Tetragonal Mg2ZnAl from first principles

This crystal was built from Mg2CuAl (P63/mmc) by replacing Cu by Zn, then relaxing it anew from a structure of space group P4mm.

We optimised the atoms and lattice with plane-wave r2SCAN in VASP, keeping the symmetry. We then ran the hybrid HSE06 (VASP) on the result. For comparison we relaxed it with PBEsol (VASP) and the machine-learned potential PET-OMat-S.

Computing times, on virtual CPUs of a shared Intel Xeon server
Method | k-points | One run
r2SCAN (VASP) | 11×11×4 | not given
r2SCAN (GPAW) | 11×11×4 | 67 s on 6 CPUs
PBEsol (VASP) | 11×11×4 | not given
r2SCAN+D4 (VASP) | 11×11×4 | not given
HSE06 (VASP) | 10×10×4 | not given
HSEsol (VASP) | 10×10×4 | not given
PET-OMat-S | n/a | under 1 s on 1 CPU
One run is the wall time to compute the 4-atom cell from scratch, at fixed geometry with those k-points, plus any analysis of its bands, orbitals and charges, which differs between methods. HSE06 (VASP) takes its exact exchange from every second k-point along each axis. HSEsol (VASP) takes its exact exchange from every second k-point along each axis.

The Fermi velocity is from interpolated bands, which at times puts it 10 to 20% too low. HSE06 tends to make a metal's bands too wide and its moments too large, so a GGA is often nearer to measurement. The density of states is a broadened average over interpolated bands, and can be 20% or more from the value at the Fermi level itself.

The crystal is tetragonal (P4mm). Its primitive cell in POSCAR format:
Mg2ZnAl
1.0
3.0071 0 0
0 3.0071 0
0 0 8.125
Mg Al Zn
2 1 1
Direct
0 0 0.0022
0.5 0.5 0.2997
0.5 0.5 0.7427
0 0 0.5359

Formation energy (eV/atom): r2SCAN gives 0.018, PBEsol gives 0.011, PET-OMat-S gives 0.000
Volume per atom (Å³): r2SCAN gives 18.37, PBEsol gives 18.42, PET-OMat-S gives 19.06
Bulk modulus (GPa): PBEsol gives 52, PET-OMat-S gives 45
Density of states at E_F (states/eV per atom): r2SCAN gives 0.36, HSE06 gives 0.28, PBEsol gives 0.41
Highest phonon at Γ (cm⁻¹): PBEsol gives 254, PET-OMat-S gives 241
Mean Fermi velocity (10⁵ m/s): r2SCAN gives 9.1, HSE06 gives 12.4, PBEsol gives 8.6

It has no band gap in r2SCAN. It has none in HSE06 or HSEsol either.

At 0 K, PBEsol finds no imaginary vibration at the zone centre. In r2SCAN another structure, of space group Amm2, lies 50 meV/atom lower.